Crystal record: SrNiSe3 (P63mc)

SrNiSe3 was derived from SrNiO3 (P63mc) by replacing O by Se.

Method
We optimised the atoms and lattice with plane-wave r2SCAN in VASP, keeping the symmetry. We then ran MS2 (VASP) on the result. For comparison we relaxed it with PBEsol (VASP) and the machine-learned potential PET-MAD-S 1.6.

Computing times, on virtual CPUs of a shared Intel Xeon server
Method | k-points | One run
r2SCAN (VASP) | 6×6×6 | not given
r2SCAN (GPAW) | 6×6×6 | 14 min on 8 CPUs
PBEsol (VASP) | 6×6×6 | not given
MS2 (VASP) | 6×6×6 | not given
OFR2 (VASP) | 6×6×6 | not given
HSE06 (VASP) | 4×4×4 | not given
HSEsol (VASP) | 4×4×4 | not given
PET-MAD-S 1.6 | n/a | under 1 s on 1 CPU
PBEsol+DMFT (w2dynamics) | 6×6×6 | not given
One run is the wall time to compute the 10-atom cell from scratch, at fixed geometry with those k-points, plus any analysis of its bands, orbitals and charges, which differs between methods. DMFT's k-points and times are for primitive cells, which can have fewer atoms, and one run covers its bands and all the iterations of its loop.

A machine-learned potential finds that this structure, once disturbed, distorts and gains at least 27 meV per atom. The properties listed below are for a state with no moment on Ni. The density of states is a broadened average over interpolated bands, and can be 20% or more from the value at the Fermi level itself.

Structure
The crystal is hexagonal (P63mc). Its primitive cell in extended XYZ format, in Å:
10
Lattice="-5.689 0 3.2846 5.689 0 3.2846 0 6.2171 0" pbc="T T T"
Se 3.832 3.525 3.285
Se -0.929 0.417 4.961
Se 0.929 3.525 4.961
Se -3.832 0.417 3.285
Se 0.929 3.525 1.608
Se -0.929 0.417 1.608
Ni 0 5.066 0
Ni 0 1.958 0
Sr 1.896 0.215 3.285
Sr -1.896 3.324 3.285

Stability
At 0 K, PET-MAD-S 1.6 finds almost no stiffness against one strain. Local-orbital AM05 in the program SIESTA relaxes the crystal into a higher symmetry, or very nearly so.

Properties
Property | Method and value
Formation energy (eV/atom) | r2SCAN gives −0.913, PBEsol gives −0.808
Volume per atom (Å³) | r2SCAN gives 23.23, PBEsol gives 22.18, PET-MAD-S 1.6 gives 23.07
Density of states at E_F (states/eV per atom) | r2SCAN gives 0.67, PBEsol gives 0.71, MS2 gives 0.60

It has no band gap in r2SCAN, and the states at the Fermi level are mainly Se p and Ni d. Dynamical mean-field theory (PBEsol+DMFT in w2dynamics; U = 8.9 eV and J = 0.93 eV on Ni d; a static U of 3 eV on Se p) describes the paramagnet at 600 K. Such results depend on U and J, and some true Mott insulators stay metals. The paramagnet is a Fermi liquid. It has a mass enhancement of 1.1 and no large unscreened d moment.